Relaxed structures from a DFT study of As on N's site in Ta3N5 (Cmcm)

They can include metastable forms and reference structures, such as a clean host or a free molecule. Learned potentials proposed many of the starting structures, and made any amorphous part.

A periodic cell (AsN49Ta30, charge +6), relaxed in HSE06:
80
Lattice="0 -10.2616 0 0 0 10.2984 -9.6807 -5.1308 0" pbc="T T T"
Ta -2.179 -6.626 0.55
Ta -7.504 -11.755 0.553
Ta -3.769 -11.619 0.591
Ta -9.677 -6.559 0.619
Ta -5.908 -6.488 0.587
N -5.723 -12.149 0.74
N -3.959 -7.021 0.74
N -7.768 -7.19 0.785
N -1.912 -2.059 0.788
N -9.673 -14.861 1.101
N -8.18 -9.827 1.155
N -3.826 -9.762 1.163
N -1.492 -4.7 1.157
N -5.853 -4.631 1.167
As -9.677 -10.222 2.123
N -7.861 -12.741 2.357
N -1.82 -7.613 2.36
N -5.757 -7.624 2.55
N -3.925 -2.49 2.549
Ta -3.858 -8.317 2.586
Ta -5.836 -3.181 2.591
N -0.001 -2.54 2.588
Ta -0.006 -8.475 2.669
Ta -7.668 -8.215 2.658
Ta -2.026 -3.088 2.654
N -7.724 -9.81 3.89
N -3.864 -9.804 3.917
N -5.812 -4.673 3.918
N -1.948 -4.68 3.888
N -0.013 -9.858 3.956
N -5.873 -12.271 4.329
N -3.808 -7.139 4.327
N 0.001 -7.187 4.404
N -7.709 -7.123 4.361
N -1.974 -1.997 4.359
Ta -3.943 -11.656 4.534
Ta -5.737 -6.526 4.533
Ta -7.776 -11.662 4.584
Ta -1.907 -6.533 4.58
Ta -0.001 -1.457 4.559
Ta -9.68 -14.041 5.82
Ta -7.709 -8.893 5.76
Ta -3.845 -8.923 5.757
Ta -5.833 -3.791 5.757
Ta -1.968 -3.761 5.755
N -7.748 -13.424 5.93
N -9.678 -8.31 5.86
N -5.775 -8.288 5.895
N -1.928 -8.292 5.931
N -3.899 -3.159 5.895
N -7.755 -10.752 6.342
N -3.911 -10.77 6.346
N -9.677 -5.661 6.35
N -5.771 -5.639 6.345
N -1.922 -5.621 6.34
N -9.679 -12.981 7.717
N -5.831 -12.973 7.744
Ta -3.897 -12.295 7.696
Ta -7.732 -12.244 7.716
N -7.733 -7.897 7.694
N -3.844 -7.843 7.746
Ta -9.675 -7.2 7.657
Ta -5.77 -7.162 7.691
Ta -1.928 -7.11 7.712
N -1.943 -2.766 7.695
N -3.8 -10.756 9.047
N -5.882 -5.625 9.047
N -0.015 -0.557 9.026
N -7.637 -10.737 9.067
N -2.046 -5.606 9.068
Ta 0.001 -9.037 9.523
N -5.812 -8.301 9.545
N -9.678 -8.218 9.503
N -3.866 -3.168 9.544
N -7.811 -13.343 9.638
Ta -7.758 -8.877 9.574
Ta -3.899 -8.927 9.614
N -1.864 -8.214 9.646
Ta -5.783 -3.8 9.626
Ta -1.923 -3.745 9.576

A periodic cell (AsN49Ta30, charge +5, net moment 1 μB), relaxed in HSE06:
80
Lattice="0 -10.2616 0 0 0 10.2984 -9.6807 -5.1308 0" pbc="T T T"
Ta -7.519 -11.746 0.546
Ta -2.16 -6.621 0.544
Ta -3.775 -11.629 0.601
Ta -9.677 -6.534 0.635
Ta -5.901 -6.499 0.597
N -5.73 -12.169 0.743
N -3.952 -7.035 0.738
N -7.769 -7.185 0.76
N -1.91 -2.05 0.762
N -9.673 -14.833 1.114
N -8.138 -9.814 1.174
N -3.841 -9.769 1.169
N -1.553 -4.688 1.177
N -5.844 -4.638 1.175
As -0.001 -5.318 1.963
N -7.798 -12.754 2.413
N -1.885 -7.626 2.413
Ta -3.875 -8.315 2.589
Ta -7.72 -8.213 2.638
N -5.799 -7.614 2.55
Ta -5.821 -3.179 2.593
Ta -1.972 -3.087 2.633
N -3.883 -2.478 2.55
N -0.001 -2.376 2.579
Ta -0.006 -8.416 2.662
N -7.723 -9.804 3.895
N -3.867 -9.807 3.919
N -0.006 -9.813 3.945
N -5.804 -4.676 3.921
N -1.952 -4.674 3.894
N -5.846 -12.271 4.342
N -3.837 -7.141 4.342
N -0.001 -7.153 4.397
N -7.727 -7.129 4.374
N -1.957 -2.002 4.374
Ta -3.917 -11.661 4.53
Ta -5.764 -6.531 4.529
Ta -0.002 -1.424 4.548
Ta -7.759 -11.661 4.562
Ta -1.925 -6.529 4.56
Ta -7.718 -8.896 5.746
Ta -1.955 -3.765 5.744
Ta -9.678 -14.028 5.81
Ta -3.851 -8.924 5.755
Ta -5.823 -3.789 5.757
N -7.742 -13.419 5.921
N -9.675 -8.293 5.872
N -5.782 -8.297 5.903
N -1.931 -8.288 5.923
N -3.888 -3.166 5.901
N -7.756 -10.753 6.342
N -3.898 -10.772 6.349
N -5.786 -5.64 6.347
N -1.919 -5.623 6.341
N 0 -0.505 6.356
N -9.675 -12.963 7.717
N -5.825 -12.976 7.744
Ta -3.889 -12.295 7.696
Ta -7.727 -12.241 7.706
N -7.734 -7.883 7.703
N -3.844 -7.843 7.745
Ta -9.673 -7.183 7.666
Ta -5.773 -7.162 7.691
Ta -1.927 -7.108 7.703
N -1.937 -2.753 7.703
N -0.007 -0.53 9.027
N -3.807 -10.76 9.05
N -7.625 -10.737 9.07
N -5.868 -5.628 9.051
N -2.047 -5.608 9.069
Ta -9.679 -14.144 9.531
N -5.81 -8.303 9.543
N -9.677 -8.221 9.507
N -3.865 -3.172 9.544
N -7.8 -13.349 9.636
Ta -7.755 -8.868 9.569
Ta -3.899 -8.935 9.618
N -1.874 -8.225 9.64
Ta -5.781 -3.804 9.632
Ta -1.923 -3.738 9.574

A periodic cell (AsN49Ta30, charge +4), relaxed in HSE06:
80
Lattice="0 -10.2616 0 0 0 10.2984 -9.6807 -5.1308 0" pbc="T T T"
Ta -7.553 -11.727 0.528
Ta -2.13 -6.603 0.524
Ta -3.792 -11.64 0.612
Ta -9.677 -6.533 0.638
Ta -5.884 -6.511 0.607
N -3.938 -7.053 0.748
N -5.745 -12.183 0.756
N -7.767 -7.186 0.751
N -1.913 -2.053 0.753
N -9.677 -14.838 1.127
N -8.094 -9.82 1.182
N -3.842 -9.778 1.179
N -1.61 -4.699 1.183
N -5.848 -4.647 1.182
As -0.004 -5.387 1.936
N -7.78 -12.754 2.453
N -1.907 -7.623 2.451
Ta -0.007 -8.383 2.647
Ta -3.871 -8.306 2.584
Ta -7.733 -8.228 2.626
N -5.814 -7.607 2.557
Ta -5.826 -3.169 2.585
Ta -1.955 -3.106 2.62
N -3.865 -2.479 2.552
N 0 -2.337 2.574
N -7.656 -9.802 3.911
N -3.865 -9.812 3.919
N -0.002 -9.8 3.937
N -5.805 -4.679 3.92
N -2.022 -4.674 3.91
N -5.83 -12.277 4.35
N -7.736 -7.137 4.379
N -3.854 -7.149 4.353
N -0.003 -7.149 4.408
N -1.947 -2.01 4.379
Ta -7.753 -11.665 4.546
Ta -3.902 -11.665 4.526
Ta -5.778 -6.531 4.528
Ta -1.933 -6.531 4.544
Ta -0.001 -1.413 4.54
Ta -7.72 -8.907 5.737
Ta -1.957 -3.775 5.736
Ta -9.679 -14.029 5.798
Ta -3.86 -8.925 5.751
Ta -5.816 -3.794 5.752
N -7.737 -13.424 5.915
N -9.677 -8.299 5.881
N -5.787 -8.301 5.913
N -1.935 -8.297 5.918
N -3.886 -3.172 5.909
N -7.773 -10.763 6.341
N -3.894 -10.775 6.349
N -1.906 -5.633 6.341
N -5.791 -5.643 6.352
N -0.002 -0.503 6.356
N -9.675 -12.965 7.713
N -5.826 -12.983 7.744
Ta -7.73 -12.252 7.694
Ta -3.889 -12.297 7.699
N -7.733 -7.875 7.712
N -3.845 -7.851 7.746
Ta -9.673 -7.185 7.668
Ta -5.774 -7.165 7.697
Ta -1.927 -7.12 7.691
N -1.941 -2.748 7.711
N -0.003 -0.528 9.031
N -3.815 -10.765 9.056
N -7.61 -10.74 9.056
N -5.858 -5.63 9.059
N -2.058 -5.612 9.054
Ta 0.001 -9.007 9.544
N -5.806 -8.309 9.547
N -9.679 -8.238 9.508
N -3.871 -3.176 9.548
N -7.802 -13.357 9.627
Ta -7.753 -8.871 9.575
Ta -3.893 -8.938 9.629
N -1.875 -8.236 9.629
Ta -5.788 -3.803 9.643
Ta -1.929 -3.742 9.579

A periodic cell (AsN49Ta30, charge +3, net moment 1 μB), relaxed in HSE06:
80
Lattice="0 -10.2616 0 0 0 10.2984 -9.6807 -5.1308 0" pbc="T T T"
Ta -2.062 -6.619 0.541
Ta -7.631 -11.75 0.56
Ta -3.816 -11.649 0.613
Ta -9.677 -6.516 0.623
Ta -5.862 -6.516 0.61
N -7.76 -7.166 0.749
N -3.904 -7.07 0.748
N -1.917 -2.041 0.748
N -5.783 -12.19 0.758
N -8.053 -9.81 1.184
N -3.844 -9.788 1.186
N -0.003 -9.738 1.158
N -5.839 -4.654 1.188
N -1.633 -4.69 1.18
As -0.001 -5.285 2.019
N -7.776 -12.757 2.473
N -1.911 -7.615 2.474
N -3.858 -2.477 2.547
Ta -3.873 -8.296 2.574
Ta -0.011 -8.345 2.611
Ta -7.752 -8.211 2.614
N -5.817 -7.604 2.553
N -9.678 -7.416 2.578
Ta -5.821 -3.159 2.576
Ta -1.932 -3.094 2.607
N -7.662 -9.798 3.915
N -3.864 -9.809 3.917
N -0.001 -9.777 3.933
N -5.802 -4.675 3.918
N -2.026 -4.671 3.913
N -5.822 -12.273 4.346
N -7.738 -7.128 4.379
N -3.86 -7.147 4.353
N 0 -7.125 4.407
N -1.943 -2.002 4.376
Ta -3.892 -11.659 4.526
Ta -5.783 -6.525 4.528
Ta -0.001 -1.386 4.534
Ta -7.745 -11.657 4.561
Ta -1.938 -6.526 4.552
Ta -7.724 -8.903 5.742
Ta -3.864 -8.918 5.75
Ta -5.809 -3.789 5.75
Ta -1.951 -3.774 5.738
Ta -9.676 -14.024 5.786
N -7.733 -13.423 5.911
N -9.676 -8.289 5.886
N -5.79 -8.298 5.908
N -1.935 -8.295 5.912
N -3.879 -3.169 5.908
N -3.887 -10.771 6.348
N -1.914 -5.63 6.348
N -7.758 -10.758 6.35
N -9.679 -5.621 6.361
N -5.793 -5.639 6.353
N -9.674 -12.97 7.717
N -5.815 -12.977 7.736
Ta -7.73 -12.268 7.708
Ta -3.882 -12.295 7.703
N -7.733 -7.869 7.712
N -3.854 -7.851 7.736
Ta -9.668 -7.176 7.679
Ta -5.776 -7.163 7.704
Ta -1.923 -7.136 7.7
N -1.937 -2.741 7.714
N -9.679 -5.645 9.044
N -7.691 -10.761 9.064
N -3.838 -10.768 9.059
N -5.835 -5.631 9.062
N -1.994 -5.628 9.056
N -9.675 -8.263 9.5
N -5.811 -8.312 9.543
N -3.867 -3.182 9.544
N -7.776 -13.392 9.584
Ta 0.001 -8.974 9.579
Ta -7.757 -8.892 9.587
Ta -3.89 -8.935 9.638
N -1.9 -8.259 9.586
Ta -5.794 -3.798 9.648
Ta -1.927 -3.757 9.585

A periodic cell (AsN49Ta30, charge +2), relaxed in HSE06:
80
Lattice="0 -10.2616 0 0 0 10.2984 -9.6807 -5.1308 0" pbc="T T T"
Ta -2.149 -6.618 0.496
Ta -3.814 -11.661 0.614
Ta -7.518 -11.499 0.575
Ta -5.871 -6.468 0.593
Ta -0.006 -1.39 0.645
N -7.767 -7.087 0.745
N -5.724 -12.249 0.768
N -3.965 -7.112 0.756
N -1.924 -2.071 0.761
N -7.256 -9.66 1.133
N -0.02 -9.709 1.143
N -3.888 -9.803 1.18
N -1.626 -4.741 1.197
N -5.86 -4.633 1.204
As -0.062 -5.75 1.798
N -7.839 -12.654 2.432
Ta -0.095 -8.351 2.638
Ta -7.687 -8.253 2.558
Ta -3.918 -8.327 2.583
N -2.013 -7.793 2.551
N -9.665 -7.546 2.559
N -5.83 -7.495 2.581
Ta -5.861 -3.122 2.561
Ta -1.943 -3.148 2.613
N -3.87 -2.515 2.574
N -7.742 -9.796 3.906
N -3.938 -9.836 3.928
N -5.845 -4.654 3.921
N -1.993 -4.699 3.916
N -9.639 -14.939 3.954
N -5.854 -12.261 4.349
N -3.877 -7.159 4.383
N -7.74 -7.132 4.397
N -1.94 -2.026 4.368
Ta -7.785 -11.65 4.543
Ta -3.902 -11.684 4.523
N -0.023 -7.183 4.481
Ta -1.95 -6.555 4.545
Ta -9.666 -6.545 4.534
Ta -5.802 -6.509 4.514
Ta -7.724 -8.897 5.729
Ta -5.826 -3.778 5.744
Ta -1.947 -3.784 5.742
Ta -9.678 -14.042 5.796
Ta -3.876 -8.935 5.753
N -7.745 -13.426 5.945
N -5.795 -8.294 5.918
N -1.948 -8.328 5.926
N -3.882 -3.179 5.906
N 0 -3.185 5.895
N -7.739 -10.753 6.343
N -1.928 -5.649 6.347
N -3.873 -10.79 6.353
N -5.776 -5.615 6.354
N -0.037 -0.526 6.364
N -5.819 -12.94 7.746
Ta -7.75 -12.251 7.723
Ta -3.878 -12.307 7.704
N -3.844 -7.87 7.731
N -7.725 -7.818 7.699
N -0.008 -7.837 7.721
Ta -9.659 -7.189 7.679
Ta -5.779 -7.142 7.688
Ta -1.942 -7.144 7.687
N -1.93 -2.779 7.723
N -9.659 -5.64 9.042
N -3.82 -10.775 9.059
N -7.82 -10.689 9.057
N -5.852 -5.588 9.058
N -2.112 -5.627 9.06
N -5.775 -8.251 9.489
N -9.664 -8.238 9.538
N -3.862 -3.186 9.541
Ta -9.643 -14.113 9.568
N -7.782 -13.327 9.596
Ta -3.908 -8.937 9.638
Ta -7.711 -8.829 9.635
N -1.879 -8.251 9.625
Ta -1.928 -3.751 9.61
Ta -5.821 -3.754 9.661

A periodic cell (AsN49Ta30, charge +1, net moment 1 μB), relaxed in HSE06:
80
Lattice="0 -10.2616 0 0 0 10.2984 -9.6807 -5.1308 0" pbc="T T T"
Ta -7.652 -11.674 0.589
Ta -3.83 -11.664 0.607
Ta -1.968 -6.678 0.559
Ta -9.676 -6.507 0.613
Ta -5.825 -6.513 0.6
N -5.785 -12.233 0.741
N -7.751 -7.126 0.736
N -3.886 -7.127 0.736
N -1.919 -2.051 0.749
N -9.65 -14.915 1.202
N -7.488 -9.768 1.178
N -3.857 -9.816 1.196
N -5.83 -4.659 1.201
N -1.923 -4.725 1.229
As -0.185 -5.236 1.962
N -7.802 -12.687 2.465
N -1.946 -7.695 2.514
Ta -3.89 -8.299 2.556
Ta -0.032 -8.31 2.558
Ta -7.739 -8.24 2.55
N -5.821 -7.56 2.556
N -9.669 -7.415 2.591
Ta -5.827 -3.132 2.556
Ta -1.923 -3.102 2.592
N -3.871 -2.472 2.552
N -9.671 -14.909 3.927
N -7.735 -9.797 3.923
N -3.893 -9.817 3.918
N -5.829 -4.664 3.912
N -2.04 -4.671 3.941
N -5.835 -12.265 4.341
N -7.735 -7.132 4.384
N -3.869 -7.149 4.358
N -0.01 -7.124 4.407
N -1.947 -2.002 4.378
Ta -3.892 -11.662 4.525
Ta -9.67 -6.52 4.514
Ta -5.8 -6.522 4.512
Ta -7.766 -11.646 4.554
Ta -1.946 -6.53 4.553
Ta -7.734 -8.894 5.742
Ta -3.87 -8.917 5.746
Ta -5.818 -3.782 5.741
Ta -1.95 -3.775 5.75
Ta -9.677 -14.048 5.763
N -7.741 -13.427 5.914
N -5.795 -8.298 5.903
N -1.934 -8.311 5.903
N -3.885 -3.169 5.91
N -0.002 -3.167 5.9
N -5.786 -5.627 6.346
N -7.742 -10.756 6.357
N -3.885 -10.773 6.352
N -9.678 -5.63 6.369
N -1.93 -5.64 6.356
N -9.676 -12.998 7.72
N -5.819 -12.965 7.736
Ta -7.749 -12.279 7.718
Ta -3.876 -12.301 7.711
N -7.731 -7.836 7.706
N -3.855 -7.85 7.716
Ta -9.656 -7.174 7.706
Ta -5.783 -7.158 7.697
Ta -1.916 -7.164 7.704
N -1.935 -2.749 7.73
N -7.838 -10.765 9.067
N -3.859 -10.781 9.064
N -1.874 -5.669 9.073
N -5.821 -5.622 9.059
N -0.019 -0.52 9.071
N -9.667 -8.333 9.519
N -5.794 -8.29 9.505
N -1.923 -8.314 9.543
N -3.86 -3.208 9.529
Ta -9.674 -14.067 9.616
N -7.766 -13.401 9.569
Ta -1.923 -3.792 9.602
Ta -7.727 -8.911 9.653
Ta -3.897 -8.928 9.651
Ta -5.806 -3.784 9.659

A periodic cell (AsN49Ta30), relaxed in HSE06:
80
Lattice="0 -10.2616 0 0 0 10.2984 -9.6807 -5.1308 0" pbc="T T T"
Ta -3.828 -11.672 0.608
Ta -7.65 -11.586 0.575
Ta -1.935 -6.709 0.594
Ta -9.679 -6.498 0.615
Ta -5.81 -6.492 0.593
N -7.747 -7.103 0.727
N -3.894 -7.134 0.74
N -5.773 -12.226 0.758
N -1.918 -2.057 0.755
N -7.303 -9.7 1.135
N -9.615 -14.916 1.214
N -3.874 -9.825 1.192
N -1.871 -4.742 1.222
N -5.829 -4.641 1.205
As -0.141 -5.427 1.914
N -7.819 -12.63 2.468
Ta -7.707 -8.261 2.522
Ta -0.061 -8.274 2.54
Ta -5.832 -3.106 2.545
Ta -3.909 -8.31 2.551
N -2.001 -7.796 2.557
N -9.66 -7.482 2.581
N -5.832 -7.511 2.564
Ta -1.908 -3.146 2.585
N -3.866 -2.498 2.561
N -9.675 -14.915 3.931
N -7.713 -9.795 3.92
N -3.934 -9.829 3.922
N -5.847 -4.652 3.911
N -2.055 -4.684 3.947
N -5.839 -12.262 4.344
N -3.882 -7.155 4.369
N -7.739 -7.13 4.389
N -0.02 -7.136 4.44
N -1.943 -2.014 4.374
Ta -3.887 -11.67 4.522
Ta -7.778 -11.648 4.546
Ta -9.669 -6.521 4.501
Ta -5.811 -6.508 4.505
Ta -1.953 -6.54 4.557
Ta -7.737 -8.893 5.731
Ta -3.879 -8.923 5.745
Ta -5.824 -3.771 5.735
Ta -1.952 -3.784 5.747
Ta -0.005 -8.924 5.754
N -7.747 -13.42 5.923
N -5.801 -8.293 5.909
N -1.944 -8.327 5.906
N -3.889 -3.172 5.913
N -0.006 -3.178 5.902
N -5.784 -5.612 6.344
N -7.749 -10.752 6.358
N -3.876 -10.78 6.354
N -1.94 -5.65 6.359
N -0.006 -0.51 6.366
N -9.679 -12.998 7.729
N -5.826 -12.951 7.741
Ta -7.761 -12.267 7.722
Ta -3.875 -12.302 7.717
N -7.732 -7.812 7.699
N -3.859 -7.847 7.706
Ta -9.665 -7.179 7.701
Ta -1.924 -7.167 7.716
Ta -5.783 -7.142 7.687
N -1.94 -2.759 7.728
N -3.86 -10.78 9.066
N -7.856 -10.725 9.063
N -1.888 -5.684 9.08
N -5.832 -5.594 9.057
N -0.042 -0.522 9.073
N -9.667 -8.328 9.52
N -5.779 -8.251 9.481
N -1.927 -8.335 9.539
N -3.86 -3.213 9.532
Ta -9.677 -14.068 9.626
N -7.777 -13.358 9.586
Ta -1.915 -3.811 9.616
Ta -7.708 -8.865 9.657
Ta -3.897 -8.919 9.658
Ta -5.819 -3.759 9.665

A periodic cell (AsN49Ta30, charge +6), relaxed in DD-RSH-CAM:
80
Lattice="0 -10.2616 0 0 0 10.2984 -9.6807 -5.1308 0" pbc="T T T"
Ta -7.502 -11.757 0.555
Ta -3.768 -11.619 0.592
Ta -9.676 -6.559 0.62
Ta -2.182 -6.628 0.551
Ta -5.908 -6.488 0.588
N -5.721 -12.153 0.741
N -3.962 -7.024 0.741
N -7.768 -7.191 0.787
N -1.912 -2.059 0.79
N -9.673 -14.861 1.1
N -8.179 -9.828 1.153
N -3.827 -9.764 1.162
N -1.494 -4.701 1.155
N -5.852 -4.633 1.167
As -9.677 -10.224 2.114
N -7.859 -12.745 2.355
N -1.822 -7.617 2.358
Ta -3.859 -8.321 2.587
N -5.758 -7.628 2.551
Ta -5.835 -3.184 2.592
N -3.924 -2.493 2.55
N -0.002 -2.54 2.588
Ta -0.006 -8.475 2.669
Ta -7.669 -8.216 2.66
Ta -2.026 -3.089 2.655
N -7.727 -9.811 3.89
N -3.866 -9.806 3.918
N -5.809 -4.674 3.919
N -1.946 -4.681 3.887
N -0.013 -9.857 3.956
N -5.873 -12.273 4.327
N -3.808 -7.14 4.326
N 0.001 -7.188 4.402
N -7.71 -7.124 4.36
N -1.974 -1.998 4.358
Ta -3.944 -11.657 4.534
Ta -5.736 -6.527 4.533
Ta -7.777 -11.66 4.584
Ta -1.907 -6.531 4.58
Ta -0.001 -1.455 4.558
Ta -9.68 -14.04 5.821
Ta -7.709 -8.892 5.762
Ta -3.844 -8.923 5.759
Ta -5.834 -3.79 5.758
Ta -1.968 -3.76 5.757
N -7.748 -13.423 5.931
N -9.678 -8.307 5.862
N -5.775 -8.287 5.896
N -1.929 -8.291 5.933
N -3.899 -3.157 5.897
N -7.754 -10.75 6.342
N -3.911 -10.769 6.346
N -9.678 -5.66 6.349
N -5.773 -5.638 6.345
N -1.923 -5.62 6.34
N -9.678 -12.979 7.718
N -5.83 -12.972 7.745
Ta -3.897 -12.293 7.696
Ta -7.731 -12.242 7.717
N -7.733 -7.896 7.694
N -3.844 -7.841 7.747
Ta -9.675 -7.197 7.658
Ta -5.77 -7.159 7.691
Ta -1.927 -7.107 7.713
N -1.942 -2.765 7.695
N -3.802 -10.755 9.048
N -5.88 -5.625 9.047
N -0.016 -0.555 9.026
N -7.635 -10.736 9.067
N -2.047 -5.605 9.068
Ta 0.001 -9.035 9.522
N -5.814 -8.3 9.543
N -9.678 -8.218 9.502
N -3.865 -3.167 9.542
N -7.81 -13.341 9.637
Ta -7.759 -8.877 9.572
Ta -3.901 -8.927 9.612
N -1.864 -8.213 9.645
Ta -5.781 -3.8 9.625
Ta -1.923 -3.746 9.574

A periodic cell (AsN49Ta30, charge +5, net moment 1 μB), relaxed in DD-RSH-CAM:
80
Lattice="0 -10.2616 0 0 0 10.2984 -9.6807 -5.1308 0" pbc="T T T"
Ta -7.516 -11.747 0.547
Ta -2.163 -6.622 0.545
Ta -3.775 -11.63 0.603
Ta -9.676 -6.533 0.635
Ta -5.902 -6.5 0.598
N -5.727 -12.172 0.745
N -3.954 -7.039 0.74
N -7.769 -7.187 0.761
N -1.909 -2.052 0.763
N -9.674 -14.834 1.115
N -8.137 -9.815 1.173
N -3.841 -9.771 1.169
N -1.556 -4.69 1.176
N -5.844 -4.64 1.174
As -0.001 -5.312 1.96
N -7.796 -12.757 2.412
N -1.886 -7.628 2.412
Ta -3.875 -8.319 2.589
Ta -7.72 -8.214 2.639
N -5.799 -7.617 2.551
Ta -5.821 -3.182 2.593
Ta -1.972 -3.088 2.634
N -3.882 -2.481 2.551
N -0.001 -2.376 2.578
Ta -0.006 -8.415 2.661
N -7.723 -9.805 3.896
N -3.867 -9.809 3.92
N -0.005 -9.812 3.945
N -5.802 -4.678 3.922
N -1.951 -4.675 3.894
N -5.846 -12.273 4.341
N -3.837 -7.142 4.341
N -0.001 -7.153 4.396
N -7.728 -7.13 4.373
N -1.957 -2.003 4.373
Ta -3.917 -11.662 4.529
Ta -5.763 -6.531 4.528
Ta -0.002 -1.422 4.546
Ta -7.759 -11.66 4.562
Ta -1.925 -6.528 4.56
Ta -7.718 -8.896 5.748
Ta -1.955 -3.764 5.746
Ta -9.678 -14.027 5.811
Ta -3.851 -8.924 5.756
Ta -5.823 -3.789 5.758
N -7.741 -13.417 5.923
N -9.675 -8.29 5.873
N -5.782 -8.297 5.904
N -1.931 -8.287 5.925
N -3.887 -3.166 5.903
N -7.756 -10.752 6.341
N -3.897 -10.771 6.348
N -5.787 -5.639 6.347
N -1.92 -5.622 6.341
N -0.001 -0.503 6.355
N -9.675 -12.961 7.718
N -5.825 -12.975 7.744
Ta -3.889 -12.293 7.696
Ta -7.726 -12.239 7.706
N -7.734 -7.882 7.703
N -3.844 -7.842 7.746
Ta -9.672 -7.179 7.666
Ta -5.772 -7.159 7.691
Ta -1.927 -7.106 7.704
N -1.937 -2.752 7.704
N -0.007 -0.529 9.028
N -3.808 -10.761 9.05
N -7.623 -10.736 9.069
N -5.867 -5.628 9.051
N -2.049 -5.607 9.069
Ta -9.679 -14.142 9.532
N -5.811 -8.302 9.542
N -9.677 -8.221 9.506
N -3.864 -3.171 9.542
N -7.799 -13.348 9.636
Ta -7.756 -8.867 9.567
Ta -3.901 -8.936 9.616
N -1.875 -8.224 9.64
Ta -5.779 -3.805 9.631
Ta -1.923 -3.738 9.572

A periodic cell (AsN49Ta30, charge +4), relaxed in DD-RSH-CAM:
80
Lattice="0 -10.2616 0 0 0 10.2984 -9.6807 -5.1308 0" pbc="T T T"
Ta -7.547 -11.727 0.528
Ta -2.136 -6.603 0.524
Ta -3.79 -11.641 0.613
Ta -9.676 -6.532 0.639
Ta -5.886 -6.512 0.608
N -3.942 -7.057 0.749
N -5.741 -12.187 0.757
N -7.767 -7.188 0.752
N -1.912 -2.055 0.754
N -9.677 -14.84 1.128
N -8.092 -9.822 1.181
N -3.842 -9.78 1.178
N -1.613 -4.701 1.181
N -5.849 -4.649 1.182
As -0.005 -5.376 1.936
N -1.908 -7.624 2.449
N -7.779 -12.756 2.452
Ta -0.008 -8.383 2.645
Ta -3.872 -8.309 2.584
Ta -7.733 -8.23 2.627
N -5.815 -7.61 2.557
Ta -5.826 -3.172 2.585
Ta -1.954 -3.108 2.62
N -3.864 -2.483 2.553
N 0.001 -2.335 2.574
N -7.657 -9.804 3.912
N -3.865 -9.814 3.919
N -0.001 -9.798 3.938
N -5.804 -4.681 3.921
N -2.021 -4.675 3.911
N -5.83 -12.278 4.348
N -3.854 -7.151 4.352
N -7.736 -7.138 4.378
N -0.003 -7.148 4.406
N -1.947 -2.011 4.378
Ta -7.752 -11.665 4.547
Ta -3.902 -11.666 4.525
Ta -5.778 -6.531 4.527
Ta -1.934 -6.531 4.545
Ta -0.001 -1.412 4.538
Ta -7.721 -8.907 5.739
Ta -1.956 -3.775 5.738
Ta -9.679 -14.028 5.8
Ta -3.861 -8.925 5.752
Ta -5.816 -3.794 5.753
N -7.737 -13.423 5.916
N -9.676 -8.295 5.883
N -5.787 -8.301 5.914
N -1.935 -8.296 5.92
N -3.885 -3.172 5.911
N -7.773 -10.762 6.341
N -3.894 -10.775 6.348
N -1.906 -5.632 6.341
N -5.792 -5.643 6.351
N -0.003 -0.501 6.355
N -9.675 -12.963 7.714
N -5.825 -12.982 7.744
Ta -7.729 -12.25 7.695
Ta -3.889 -12.295 7.698
N -7.733 -7.874 7.712
N -3.846 -7.85 7.747
Ta -9.673 -7.181 7.669
Ta -5.773 -7.162 7.697
Ta -1.927 -7.118 7.691
N -1.941 -2.747 7.712
N -0.003 -0.525 9.033
N -3.816 -10.765 9.056
N -7.607 -10.739 9.056
N -5.857 -5.63 9.059
N -2.061 -5.611 9.053
Ta 0.001 -9.004 9.545
N -5.807 -8.309 9.545
N -9.679 -8.238 9.506
N -3.87 -3.176 9.546
N -7.8 -13.355 9.627
Ta -7.753 -8.871 9.572
Ta -3.895 -8.939 9.627
N -1.877 -8.234 9.629
Ta -5.787 -3.804 9.641
Ta -1.929 -3.742 9.576

A periodic cell (AsN49Ta30, charge +3, net moment 1 μB), relaxed in DD-RSH-CAM:
80
Lattice="0 -10.2616 0 0 0 10.2984 -9.6807 -5.1308 0" pbc="T T T"
Ta -2.072 -6.617 0.54
Ta -7.621 -11.748 0.56
Ta -3.812 -11.649 0.615
Ta -9.677 -6.515 0.625
Ta -5.865 -6.516 0.611
N -3.91 -7.074 0.75
N -1.916 -2.042 0.749
N -5.778 -12.193 0.76
N -7.761 -7.168 0.75
N -8.05 -9.811 1.183
N -3.843 -9.79 1.185
N -0.004 -9.737 1.157
N -5.841 -4.656 1.188
N -1.634 -4.692 1.179
As 0 -5.28 2.014
N -7.776 -12.759 2.471
N -1.911 -7.618 2.472
N -3.856 -2.48 2.547
Ta -3.874 -8.3 2.575
Ta -0.012 -8.347 2.612
Ta -7.753 -8.213 2.615
N -5.818 -7.607 2.553
N -9.678 -7.414 2.578
Ta -5.821 -3.162 2.577
Ta -1.931 -3.096 2.608
N -7.664 -9.8 3.915
N -3.864 -9.811 3.917
N 0 -9.777 3.934
N -5.801 -4.677 3.919
N -2.023 -4.673 3.913
N -5.822 -12.274 4.344
N -7.738 -7.13 4.378
N -3.86 -7.149 4.352
N 0 -7.126 4.406
N -1.942 -2.004 4.375
Ta -3.892 -11.66 4.524
Ta -5.783 -6.526 4.527
Ta -0.001 -1.386 4.533
Ta -7.745 -11.658 4.56
Ta -1.938 -6.526 4.551
Ta -7.725 -8.904 5.744
Ta -1.951 -3.774 5.739
Ta -9.677 -14.023 5.788
Ta -3.864 -8.919 5.751
Ta -5.809 -3.79 5.751
N -7.732 -13.422 5.912
N -9.676 -8.287 5.888
N -5.79 -8.297 5.91
N -1.935 -8.294 5.914
N -3.879 -3.169 5.909
N -7.758 -10.758 6.349
N -3.888 -10.771 6.347
N -1.914 -5.629 6.347
N -5.794 -5.638 6.352
N 0.001 -0.489 6.36
N -9.674 -12.967 7.717
N -5.814 -12.976 7.736
Ta -7.729 -12.266 7.709
Ta -3.882 -12.293 7.703
N -7.733 -7.868 7.713
N -3.855 -7.85 7.736
Ta -9.668 -7.173 7.68
Ta -5.776 -7.161 7.704
Ta -1.923 -7.134 7.7
N -1.936 -2.74 7.715
N -9.679 -5.643 9.045
N -7.686 -10.759 9.063
N -3.838 -10.768 9.059
N -5.835 -5.631 9.062
N -1.999 -5.626 9.054
N -9.675 -8.262 9.499
N -5.811 -8.311 9.542
N -3.866 -3.182 9.543
N -7.776 -13.389 9.585
Ta 0 -8.973 9.576
Ta -7.758 -8.891 9.585
Ta -3.892 -8.936 9.635
N -1.9 -8.256 9.588
Ta -5.793 -3.799 9.646
Ta -1.928 -3.757 9.583
